Relaxed structures: Co4Cu

A uniaxial stress strained Co4Cu along [100]. Positive strain is tensile. Indices refer to the conventional cell of the ordered crystal (Cm). On the hexagonal axes of the simpler crystal in which Co and Cu aren't told apart, [100] is of the type <10-12>. The atoms and the rest of the lattice relaxed, so that the only stress is the imposed one.

Co4Cu (Cm), -1% uniaxial strain along [100], spin-polarized, relaxed in PBEsol (VASP):
{"group": "Cm", "cell": {"a": 8.989, "b": 2.477, "c": 9.434, "beta": 92.55}, "sites": [["Co", "2a", 0.0327, 0, 0.6811], ["Co", "2a", 0.0663, 0.5, 0.1189], ["Co", "2a", 0.1377, 0.5, 0.4837], ["Co", "2a", 0.2325, 0, 0.2813], ["Co", "2a", 0.2661, 0.5, 0.7149], ["Co", "2a", 0.3366, 0.5, 0.0822], ["Co", "2a", 0.3665, 0, 0.5212], ["Co", "2a", 0.4308, 0, 0.8796], ["Cu", "2a", 0.1647, 0, 0.9179], ["Cu", "2a", 0.466, 0.5, 0.3193]]}

Co4Cu (Cm), -2% uniaxial strain along [100], spin-polarized, relaxed in PBEsol (VASP):
{"group": "Cm", "cell": {"a": 8.898, "b": 2.485, "c": 9.462, "beta": 92.25}, "sites": [["Co", "2a", 0.033, 0, 0.6809], ["Co", "2a", 0.0663, 0.5, 0.1193], ["Co", "2a", 0.1379, 0.5, 0.4832], ["Co", "2a", 0.2326, 0, 0.2809], ["Co", "2a", 0.266, 0.5, 0.7154], ["Co", "2a", 0.3368, 0.5, 0.0818], ["Co", "2a", 0.3665, 0, 0.5215], ["Co", "2a", 0.4309, 0, 0.879], ["Cu", "2a", 0.1644, 0, 0.9183], ["Cu", "2a", 0.4658, 0.5, 0.3196]]}

Co4Cu (Cm), -3% uniaxial strain along [100], spin-polarized, relaxed in PBEsol (VASP):
{"group": "Cm", "cell": {"a": 8.807, "b": 2.494, "c": 9.49, "beta": 91.87}, "sites": [["Co", "2a", 0.0334, 0, 0.6805], ["Co", "2a", 0.0662, 0.5, 0.1199], ["Co", "2a", 0.1382, 0.5, 0.4826], ["Co", "2a", 0.2327, 0, 0.2804], ["Co", "2a", 0.2658, 0.5, 0.716], ["Co", "2a", 0.337, 0.5, 0.0812], ["Co", "2a", 0.3664, 0, 0.5221], ["Co", "2a", 0.431, 0, 0.8783], ["Cu", "2a", 0.164, 0, 0.9189], ["Cu", "2a", 0.4654, 0.5, 0.3201]]}

Co4Cu (Cm), -3% uniaxial strain along [100], other dimensions held, spin-polarized, relaxed in PBEsol (VASP):
{"group": "Cm", "cell": {"a": 8.808, "b": 2.47, "c": 9.402, "beta": 92.74}, "sites": [["Co", "2a", 0.033, 0, 0.6811], ["Co", "2a", 0.0664, 0.5, 0.119], ["Co", "2a", 0.1374, 0.5, 0.4834], ["Co", "2a", 0.2325, 0, 0.2813], ["Co", "2a", 0.2661, 0.5, 0.7154], ["Co", "2a", 0.3365, 0.5, 0.082], ["Co", "2a", 0.3664, 0, 0.521], ["Co", "2a", 0.4312, 0, 0.8795], ["Cu", "2a", 0.1647, 0, 0.9181], ["Cu", "2a", 0.4658, 0.5, 0.3193]]}
